Computed properties of Mg2In3 (R-3m)

The starting structure is a calculated one from the Alexandria database (agm003195039).

Method
We optimised the atoms and lattice with plane-wave r2SCAN in our DFT code, keeping the symmetry. For comparison we relaxed it with PBEsol (our DFT code) and the machine-learned potential PET-MAD-S 1.6.

Computing times, on virtual CPUs of a shared AMD EPYC server
Method | k-points | One run
r2SCAN (our DFT code) | 14×14×14 | 1.9 min on 2 CPUs
r2SCAN (VASP) | 14×14×14 | not given
PBEsol (our DFT code) | 14×14×14 | 81 s on 1 CPU
r2SCAN+rVV10 (our DFT code) | 14×14×14 | 73 s on 1 CPU
HSE06 (our DFT code) | 13×13×13 | 1.7 min on 16 CPUs
HISS (our DFT code) | 13×13×13 | 94 s on 16 CPUs
PET-MAD-S 1.6 | n/a | under 1 s on 1 CPU
One run is the wall time to compute the 5-atom cell from scratch, at fixed geometry with those k-points, plus any analysis of its bands, orbitals and charges, which differs between methods.

The density of states is a broadened average over interpolated bands, and can be 20% or more from the value at the Fermi level itself.

Structure
The crystal is trigonal (R-3m). Its primitive cell in extended XYZ format, in Å:
5
Lattice="1.7029 2.9495 0 3.4058 0 0 1.7029 -0.9832 -11.8676" pbc="T T T"
Mg 5.109 0.983 -9.511
Mg 1.703 0.983 -2.356
In 0 0 0
In 3.406 1.966 -4.723
In 3.406 0 -7.145

Properties
Property | Method and value
Formation energy (eV/atom) | r2SCAN gives −0.085, PBEsol gives −0.077, PET-MAD-S 1.6 gives −0.090
Volume per atom (Å³) | r2SCAN gives 23.84, PBEsol gives 23.47, PET-MAD-S 1.6 gives 23.42
Bulk modulus (GPa) | PBEsol gives 45, PET-MAD-S 1.6 gives 41
Density of states at E_F (states/eV per atom) | r2SCAN gives 0.37, PBEsol gives 0.41
Highest phonon at Γ (cm⁻¹) | PBEsol gives 226, PET-MAD-S 1.6 gives 231

It has no band gap in r2SCAN. It has none in HSE06 or HISS either.

Stability
At 0 K, PET-MAD-S 1.6 finds no imaginary vibration in a supercell of 80 atoms.